Relaxed structures: CoGe2

Biaxial strain was applied to CoGe2 in the (001) plane. Positive strain is tensile. The atoms and the rest of the lattice relaxed, so that the only stress is the imposed one.

CoGe2 (Cmce), -0.5% biaxial strain in the (001) plane, relaxed in PBEsol (Quantum ESPRESSO):
{"group": "Cmce", "cell": {"a": 10.715, "b": 5.559, "c": 5.609}, "sites": [["Co", "8d", 0.1167, 0, 0.5], ["Ge", "8e", 0.25, 0.2481, 0.25], ["Ge", "8f", 0, 0.1583, 0.8411]]}

CoGe2 (Cmce), +0.5% biaxial strain in the (001) plane, relaxed in PBEsol (Quantum ESPRESSO):
{"group": "Cmce", "cell": {"a": 10.823, "b": 5.615, "c": 5.57}, "sites": [["Co", "8d", 0.1164, 0, 0.5], ["Ge", "8e", 0.25, 0.2481, 0.25], ["Ge", "8f", 0, 0.1594, 0.8412]]}

CoGe2 (Cmce), +1% biaxial strain in the (001) plane, relaxed in PBEsol (Quantum ESPRESSO):
{"group": "Cmce", "cell": {"a": 10.876, "b": 5.643, "c": 5.551}, "sites": [["Co", "8d", 0.1163, 0, 0.5], ["Ge", "8e", 0.25, 0.2482, 0.25], ["Ge", "8f", 0, 0.16, 0.8413]]}

CoGe2 (Cmce), +1% biaxial strain in the (001) plane, relaxed in r2SCAN (VASP):
{"group": "Cmce", "cell": {"a": 10.923, "b": 5.656, "c": 5.568}, "sites": [["Co", "8d", 0.1167, 0, 0.5], ["Ge", "8e", 0.25, 0.2482, 0.75], ["Ge", "8f", 0, 0.1597, 0.8411]]}

CoGe2 (Cmce), +1% biaxial strain in the (001) plane, other dimensions held, relaxed in PBEsol (Quantum ESPRESSO):
{"group": "Cmce", "cell": {"a": 10.876, "b": 5.643, "c": 5.589}, "sites": [["Co", "8d", 0.1163, 0, 0.5], ["Ge", "8e", 0.25, 0.2482, 0.25], ["Ge", "8f", 0, 0.1598, 0.841]]}
